Relaxed structures: SiGe

Films of SiGe with (110) faces were cut to different thicknesses. Hydrogen caps every broken bond. Indices refer to the conventional cell of the ordered crystal (Imm2). On the tetragonal axes of the simpler crystal in which Si and Ge aren't told apart, (110) is of the type {101}. The in-plane lattice was held at the bulk's, and all atoms relaxed.

SiGe (Imm2), relaxed in r2SCAN (VASP):
{"group": "Imm2", "cell": {"a": 3.919, "b": 6.779, "c": 6.786}, "sites": [["Ge", "4d", 0, 0.3166, 0.8214], ["Si", "4d", 0, 0.3252, 0.1786]]}

The (110) surface of SiGe (Imm2), 3.4 Å film, hydrogen-capped, relaxed in r2SCAN (VASP):
8
Lattice="5.181 -0.0011 0 -0.7352 5.1286 0 0 0 17.1052" pbc="T T F"
H 0.289 1.843 6.625
H 2.686 4.583 6.554
Si 0.743 2.266 7.979
Ge 2.354 4.056 7.957
Ge 1.463 0.337 9.148
Si 4.366 3.616 9.126
H 4.011 3.107 10.48
H 1.938 0.741 10.551

The (110) surface of SiGe (Imm2), 3.4 Å film, hydrogen-capped, relaxed in PBE (GPAW):
8
Lattice="5.2422 0.0001 0 -0.7426 5.1894 0 0 0 17.1052" pbc="T T F"
H 2.718 4.628 6.521
H 0.293 1.876 6.61
Si 0.751 2.298 7.979
Ge 2.382 4.1 7.954
Si 4.423 3.66 9.126
Ge 1.476 0.34 9.151
H 4.07 3.147 10.496
H 1.952 0.748 10.584

The (110) surface of SiGe (Imm2), 6.9 Å film, hydrogen-capped, relaxed in r2SCAN (VASP):
12
Lattice="5.181 -0.0011 0 -0.7352 5.1286 0 0 0 20.5382" pbc="T T F"
H 0.291 1.848 6.64
H 2.679 4.579 6.575
Si 0.746 2.254 8.001
Ge 2.361 4.041 7.981
Ge 1.478 0.332 9.198
Si 4.371 3.599 9.168
Ge 3.829 2.785 11.341
Si 2.207 0.985 11.37
Si 0.654 2.334 12.538
Ge 2.194 4.186 12.558
H 0.316 1.826 13.898
H 2.681 4.577 13.963

The (110) surface of SiGe (Imm2), 6.9 Å film, hydrogen-capped, relaxed in PBE (GPAW):
12
Lattice="5.2422 0.0001 0 -0.7426 5.1894 0 0 0 20.5382" pbc="T T F"
H 2.715 4.622 6.522
H 0.293 1.88 6.607
Si 0.755 2.286 7.983
Ge 2.392 4.084 7.958
Ge 1.496 0.335 9.185
Si 4.43 3.64 9.154
Si 2.229 1.003 11.384
Ge 3.872 2.819 11.354
Si 0.667 2.362 12.556
Ge 2.215 4.238 12.581
H 0.33 1.847 13.931
H 2.701 4.634 14.017

The (110) surface of SiGe (Imm2), 10.3 Å film, hydrogen-capped, relaxed in r2SCAN (VASP):
16
Lattice="5.181 -0.0011 0 -0.7352 5.1286 0 0 0 23.9712" pbc="T T F"
H 2.68 4.577 6.598
H 0.289 1.848 6.66
Si 0.744 2.254 8.021
Ge 2.359 4.04 8.003
Ge 1.476 0.332 9.219
Si 4.37 3.599 9.19
Si 2.212 0.975 11.393
Ge 3.838 2.773 11.364
Si 0.662 2.32 12.578
Ge 2.211 4.184 12.607
Ge 0.129 1.5 14.752
Si 2.953 4.828 14.781
Si 2.136 1.047 15.95
Ge 3.674 2.9 15.968
H 1.798 0.539 17.311
H 4.16 3.293 17.374

The (110) surface of SiGe (Imm2), 10.3 Å film, hydrogen-capped, relaxed in PBE (GPAW):
16
Lattice="5.2422 0.0001 0 -0.7426 5.1894 0 0 0 23.9712" pbc="T T F"
H 2.715 4.622 6.521
H 0.291 1.877 6.606
Si 0.753 2.285 7.982
Ge 2.39 4.084 7.957
Ge 1.495 0.335 9.187
Si 4.429 3.639 9.154
Si 2.235 0.992 11.389
Ge 3.884 2.805 11.356
Si 0.674 2.345 12.582
Ge 2.236 4.234 12.615
Ge 0.129 1.519 14.785
Si 2.985 4.891 14.817
Si 2.165 1.061 15.99
Ge 3.713 2.936 16.014
H 1.827 0.546 17.365
H 4.2 3.335 17.45
